MgZnIn4N4F4 (F-43m)

This crystal was built from MgAl2N2F2 (F-43m; itself made from MgCr2O4 by substitution) by replacing Al by Sc, then replacing 50% of the Mg by Zn in an ordered pattern, then replacing Sc by In.

PBE: plane-wave DFT (VASP), gave the structure
SevenNet-0: machine-learned potential, relaxed for itself
r2SCAN: meta-GGA DFT (VASP), at the PBE geometry

Computing times, on virtual CPUs of a shared server
Method | k-points | One run
PBE (VASP) | 7×7×7 | 3.7 min on 2 CPUs
r2SCAN (VASP) | 7×7×7 | 5.9 min on 6 CPUs
SevenNet-0 | n/a | under 1 s on 1 CPU
One run is the wall time to compute the 14-atom cell from scratch, at fixed geometry with those k-points, plus any analysis of its bands, orbitals and charges, which differs between methods.

The density of states is a broadened average over interpolated bands, and can be 20% or more from the value at the Fermi level itself. The orbitals' densities at the program's own Fermi level add up to more than the PBE density of states. Two such values in three are over 10% too low, and some by half.

Property | Method and value
Formation energy (eV/atom) | PBE gives −0.787, SevenNet-0 gives −0.797
Volume per atom (Å³) | PBE gives 14.86, SevenNet-0 gives 14.63
Bulk modulus (GPa) | SevenNet-0 gives 83
Density of states within 0.4 eV of E_F (states/eV per atom) | PBE gives 0.20, r2SCAN gives 0.16

It has no band gap in PBE.

At 0 K, SevenNet-0 finds no imaginary vibration at the zone centre.

The crystal is cubic (F-43m). Its primitive cell in POSCAR format:
MgZnIn4N4F4
1.0
0 4.7033 4.7033
4.7033 0 4.7033
4.7033 4.7033 0
N F Zn Mg In
4 4 1 1 4
Direct
0.1269 0.1269 0.1269
0.1269 0.6194 0.1269
0.1269 0.1269 0.6194
0.6194 0.1269 0.1269
0.1151 0.6283 0.6283
0.6283 0.1151 0.6283
0.6283 0.6283 0.1151
0.6283 0.6283 0.6283
0 0 0
0.75 0.75 0.75
0.3625 0.3625 0.3625
0.9124 0.3625 0.3625
0.3625 0.3625 0.9124
0.3625 0.9124 0.3625